Relaxed structures: Ge2Ga2Te5

Biaxial strain was applied to Ge2Ga2Te5 in the (0001) plane. Positive strain is tensile. Indices refer to the conventional cell of the ordered crystal (R3m). The atoms and the rest of the lattice relaxed, so that the only stress is the imposed one.

Ge2Ga2Te5 (R3m), -0.75% biaxial strain in the (0001) plane, relaxed in rev-vdW-DF2 (VASP) (doubtful: the result may have an error that comes from the set-up or the analysis):
{"group": "R3m", "cell": {"a": 4.065, "c": 51.199}, "sites": [["Ga", "3a", 0, 0, 0.0977], ["Ga", "3a", 0, 0, 0.6931], ["Ge", "3a", 0, 0, 0.5019], ["Ge", "3a", 0, 0, 0.9101], ["Te", "3a", 0, 0, 0.1989], ["Te", "3a", 0, 0, 0.3982], ["Te", "3a", 0, 0, 0.606], ["Te", "3a", 0, 0, 0.7951], ["Te", "3a", 0, 0, 0.999]]}

Ge2Ga2Te5 (R3m), +0.75% biaxial strain in the (0001) plane, relaxed in rev-vdW-DF2 (VASP) (doubtful: the result may have an error that comes from the set-up or the analysis):
{"group": "R3m", "cell": {"a": 4.126, "c": 50.424}, "sites": [["Ga", "3a", 0, 0, 0.3072], ["Ga", "3a", 0, 0, 0.902], ["Ge", "3a", 0, 0, 0.0904], ["Ge", "3a", 0, 0, 0.498], ["Te", "3a", 0, 0, 0.0013], ["Te", "3a", 0, 0, 0.2044], ["Te", "3a", 0, 0, 0.3944], ["Te", "3a", 0, 0, 0.6016], ["Te", "3a", 0, 0, 0.8008]]}

Ge2Ga2Te5 (R3m), +1.5% biaxial strain in the (0001) plane, relaxed in rev-vdW-DF2 (VASP) (doubtful: the result may have an error that comes from the set-up or the analysis):
{"group": "R3m", "cell": {"a": 4.157, "c": 50.012}, "sites": [["Ga", "3a", 0, 0, 0.0982], ["Ga", "3a", 0, 0, 0.6927], ["Ge", "3a", 0, 0, 0.5021], ["Ge", "3a", 0, 0, 0.9095], ["Te", "3a", 0, 0, 0.1993], ["Te", "3a", 0, 0, 0.3985], ["Te", "3a", 0, 0, 0.6054], ["Te", "3a", 0, 0, 0.7959], ["Te", "3a", 0, 0, 0.9986]]}

Ge2Ga2Te5 (R3m), +1.5% biaxial strain in the (0001) plane, other dimensions held, relaxed in rev-vdW-DF2 (VASP) (doubtful: the result may have an error that comes from the set-up or the analysis):
{"group": "R3m", "cell": {"a": 4.157, "c": 50.785}, "sites": [["Ga", "3a", 0, 0, 0.0982], ["Ga", "3a", 0, 0, 0.6931], ["Ge", "3a", 0, 0, 0.5019], ["Ge", "3a", 0, 0, 0.9095], ["Te", "3a", 0, 0, 0.1987], ["Te", "3a", 0, 0, 0.3987], ["Te", "3a", 0, 0, 0.6051], ["Te", "3a", 0, 0, 0.7954], ["Te", "3a", 0, 0, 0.9994]]}
